Crystal record: Ag3CuIn2 (Pm)

The starting structure is that of Ag (P6_3/mmc), with 1/6 of the Ag replaced by Cu and 1/3 of the Ag replaced by In in one ordered arrangement.

Method
We optimised the atoms and lattice with plane-wave r2SCAN, keeping the symmetry. For comparison we relaxed it with the hybrid HSE06, PBEsol and the machine-learned potential PET-OMat-S.

Computing times, on virtual CPUs of a shared AMD EPYC server
Method | k-points | One run
r2SCAN | 11×8×5 | 2.1 min on 1 CPU
PBEsol | 11×8×5 | 1.7 min on 1 CPU
r2SCAN+SOC | 11×8×5 | 2.6 min on 2 CPUs
HISS | 9×7×4 | 76 s on 4 CPUs
HSE06 | 9×7×4 | 84 s on 4 CPUs
PET-OMat-S | n/a | under 1 s on 1 CPU
One run is the wall time to compute the 6-atom cell from scratch, at fixed geometry with those k-points, plus any analysis of its bands, orbitals and charges, which differs between methods.

The relaxed crystal lies within 0.1 Å of the higher symmetry Amm2. In a test of crystals so near a higher symmetry, about one in twenty had stopped over 1 meV per atom short of its minimum. HSE06 tends to make a metal's bands too wide and its moments too large, so a GGA is often nearer to measurement. The density of states is a broadened average over interpolated bands, and can be 20% or more from the value at the Fermi level itself.

Structure
The crystal is monoclinic (Pm). Its primitive cell in POSCAR format:
Ag3CuIn2
1.0
-0.6536 0 -3.0421
0 4.614 0
7.6657 0 0.0065
Cu Ag In
1 3 2
Direct
0.7754 0 0.5506
0.1164 0 0.2322
0.5555 0.5 0.1113
0.888 0.5 0.7759
0.2252 0.5 0.4534
0.4396 0 0.8766

Properties
Formation energy (eV/atom): r2SCAN gives −0.004, HSE06 gives −0.049, PBEsol gives −0.018, PET-OMat-S gives −0.005
Volume per atom (Å³): r2SCAN gives 17.93, HSE06 gives 18.31, PBEsol gives 17.41, PET-OMat-S gives 18.51
Bulk modulus (GPa): PBEsol gives 100, PET-OMat-S gives 77
Density of states at E_F (states/eV per atom): r2SCAN gives 0.26, HSE06 gives 0.23, PBEsol gives 0.27
Shear modulus (GPa): PBEsol gives 33, PET-OMat-S gives 20
Debye temperature from elasticity (K): PBEsol gives 237, PET-OMat-S gives 188
Highest phonon at Γ (cm⁻¹): r2SCAN gives 173, HSE06 gives 165, PBEsol gives 180, PET-OMat-S gives 162

It has no band gap in r2SCAN. It has none in HISS or HSE06 either.

Stability
At 0 K, r2SCAN finds no imaginary vibration at the zone centre.